Relaxed structures: Mn2AlSi

In Mn2AlSi, the spins of the Mn atoms were started parallel, alternating in sign from one plane of Mn to the next, or absent. Indices refer to the conventional cell of the ordered crystal (I4/mmm). The atoms, the lattice and the sizes of the moments relaxed in each state.

Mn2AlSi (I4/mmm), spins ferromagnetic, relaxed in PBEsol (GPAW):
{"group": "I4/mmm", "cell": {"a": 3.736, "c": 6.846}, "sites": [["Al", "2a", 0, 0, 0], ["Mn", "4d", 0, 0.5, 0.25], ["Si", "2b", 0, 0, 0.5]]}

Mn2AlSi (I4/mmm), spins ferromagnetic, relaxed in r2SCAN (VASP):
{"group": "I4/mmm", "cell": {"a": 3.712, "c": 7.181}, "sites": [["Al", "2a", 0, 0, 0], ["Mn", "4d", 0, 0.5, 0.25], ["Si", "2b", 0, 0, 0.5]]}

Mn2AlSi (started in I4/mmm), spins alternating (001) planes, relaxed in PBEsol (GPAW):
{"group": "P4/nmm", "origin": 2, "cell": {"a": 3.771, "c": 6.698}, "sites": [["Al", "2c", 0.25, 0.25, 0.2509], ["Mn", "2a", 0.25, 0.75, 0], ["Mn", "2b", 0.25, 0.75, 0.5], ["Si", "2c", 0.25, 0.25, 0.7475]]}

Mn2AlSi (started in I4/mmm), spins alternating (001) planes, relaxed in r2SCAN (VASP):
{"group": "P4/nmm", "origin": 2, "cell": {"a": 3.786, "c": 7.185}, "sites": [["Al", "2c", 0.25, 0.25, 0.2501], ["Mn", "2a", 0.25, 0.75, 0], ["Mn", "2b", 0.25, 0.75, 0.5], ["Si", "2c", 0.25, 0.25, 0.7499]]}

Mn2AlSi (I4/mmm), spins alternating (100) planes, relaxed in PBEsol (GPAW):
{"group": "I4/mmm", "cell": {"a": 3.751, "c": 6.833}, "sites": [["Al", "2a", 0, 0, 0], ["Mn", "4d", 0, 0.5, 0.25], ["Si", "2b", 0, 0, 0.5]]}

Mn2AlSi (I4/mmm), spins alternating (100) planes, relaxed in r2SCAN (VASP):
{"group": "I4/mmm", "cell": {"a": 3.788, "c": 7.242}, "sites": [["Al", "2a", 0, 0, 0], ["Mn", "4d", 0, 0.5, 0.25], ["Si", "2b", 0, 0, 0.5]]}

Mn2AlSi (started in I4/mmm), no spin, relaxed in PBEsol (GPAW):
{"group": "Fm-3m", "cell": {"a": 5.651}, "sites": [["Al", "4a", 0, 0, 0], ["Mn", "8c", 0.25, 0.25, 0.25], ["Si", "4b", 0, 0, 0.5]]}

Mn2AlSi (started in I4/mmm), no spin, relaxed in r2SCAN (VASP):
{"group": "Fm-3m", "cell": {"a": 5.639}, "sites": [["Al", "4a", 0, 0, 0], ["Mn", "8c", 0.25, 0.25, 0.25], ["Si", "4b", 0, 0, 0.5]]}
